Crystal record: Ti3Pt2NiSi3 (Cm)

Ti3Pt2NiSi3 was derived from Ti3Pt2NiSi3 (Imm2; itself made from TiPtSi by substitution) by rearranging the Ni and Pt atoms into a pattern of space group Cm.

Structure relaxed by HSE06 in the program VASP. Relaxed separately: r2SCAN (VASP) and the machine-learned potential SevenNet-l3i5.

Computing times, on virtual CPUs of a shared Intel Xeon server
Method | k-points | One run
HSE06 (VASP) | 2×2×2 | 15 min on 16 CPUs
r2SCAN (VASP) | 4×4×3 | 3.9 min on 12 CPUs
revTPSS (VASP) | 4×4×3 | 11 min on 4 CPUs
SCAN+rVV10 (VASP) | 4×4×3 | 15 min on 4 CPUs
DD-RSH-CAM (VASP) | 2×2×2 | 9.7 min on 16 CPUs
SevenNet-l3i5 | n/a | 1.4 s on 1 CPU
One run is the wall time to compute the 18-atom cell from scratch, at fixed geometry with those k-points, plus any analysis of its bands, orbitals and charges, which differs between methods. One run of DD-RSH-CAM (VASP) leaves out the run for its permittivity. Semilocal runs correct the energies, forces and stresses of HSE06 (VASP) for a coarse k-mesh, and a single run's time leaves them out.

The properties listed below are for a state with no moment on Ni. Spin-orbit coupling is left out of the properties listed below, though the crystal holds Pt. The HSE06 k-mesh is coarse, which can put its gap about 0.05 eV off.

Method | Band gap (eV) | Formation energy (eV/atom) | Volume per atom (Å³) | Bulk modulus (GPa)
HSE06 | 1.44 | −1.001 | 15.81 | n/a
r2SCAN | 1.10 | −0.961 | 16.00 | n/a
SevenNet-l3i5 | n/a | −0.915 | 16.11 | 165

In HSE06 the valence edge is mainly Ti d.

At 0 K, SevenNet-l3i5 finds no imaginary vibration at the zone centre. In HSE06 another ordering, of space group Imm2, lies 2 meV/atom lower.

The crystal is monoclinic (Cm). Its primitive cell in POSCAR format:
Ti3Pt2NiSi3
1.0
-2.0311 6.0925 2.8736
-2.031 -6.0925 2.8736
4.064 0 5.7485
Si Ti Ni Pt
6 6 2 4
Direct
0.158 0.8378 0.5088
0.6688 0.3434 0.9918
0.8347 0.1758 0.5089
0.3322 0.6733 0.0006
0.0023 0.0099 0.9918
0.4967 0.4991 0.5088
0.4178 0.1038 0.7444
0.9112 0.5849 0.267
0.5815 0.9226 0.2512
0.0731 0.4142 0.7443
0.7626 0.7589 0.7444
0.2437 0.2524 0.267
0.1233 0.1311 0.6282
0.79 0.4644 0.6282
0.625 0.6299 0.1268
0.2888 0.9661 0.1268
0.4565 0.7976 0.6282
0.9577 0.2988 0.1268